Crystal record: In4P2AsSb (I-4)

In4P2AsSb was derived from Al4P2AsSb (I-4; itself made from AlAs by substitution) by replacing Al by In.

r2SCAN: meta-GGA DFT (VASP), gave the structure
HSE06: hybrid DFT (VASP), at the r2SCAN geometry
PBEsol: plane-wave DFT (VASP), relaxed for itself

Computing times, on virtual CPUs of a shared AMD EPYC server
Method | k-points | One run
r2SCAN (VASP) | 7×7×7 | 7.6 min on 2 CPUs
PBEsol (VASP) | 7×7×7 | 6.1 min on 1 CPU
LAK (VASP) | 7×7×7 | 23 min on 2 CPUs
r2SCANh (VASP) | 4×4×4 | 42 min on 16 CPUs
HSE06 (VASP) | 4×4×4 | 36 min on 16 CPUs
One run is the wall time to compute the 8-atom cell from scratch, at fixed geometry with those k-points, plus any analysis of its bands, orbitals and charges, which differs between methods.

Spin-orbit coupling is left out of the properties listed below, though the crystal holds Sb. The formation energy's elemental references include orthorhombic P. The thermal expansion is from quasi-harmonic theory to first order, for the perfect crystal. Against 74 measured crystals, r2SCAN's mean coefficient was typically 10% off, and one time in ten 30% or more. PBEsol's was no worse, at 9% and 21%. The phonons were computed in supercells, with k-meshes of their own. The learned potential's expansion is only a rough guide: typically 10% off PBEsol's, and at times a third or more.

The crystal is tetragonal (I-4). Its primitive cell in extended XYZ format, in Å:
8
Lattice="-3.0615 3.0615 6.0968 3.0615 -3.0615 6.0968 3.0615 3.0615 -6.0968" pbc="T T T"
In 4.657 1.397 -1.574
In 1.665 1.596 7.67
In -1.596 1.665 4.523
In 1.397 1.466 1.574
P 0 0 0
P 0 3.061 3.048
As 3.061 0 3.048
Sb 0 0 6.097

Method | Band gap (eV) | Formation energy (eV/atom) | Volume per atom (Å³) | Mean linear thermal expansion coefficient at 300 K (10⁻⁶/K)
r2SCAN | 0.40 | −0.323 | 28.57 | 5.01
HSE06 | 0.69 | n/a | n/a | n/a
PBEsol | 0.00 | −0.151 | 28.20 | 4.42

In r2SCAN the valence edge is mainly P p, As p and Sb p; the conduction edge is mainly In s and P s.

At 0 K, r2SCAN finds no imaginary vibration at the zone centre.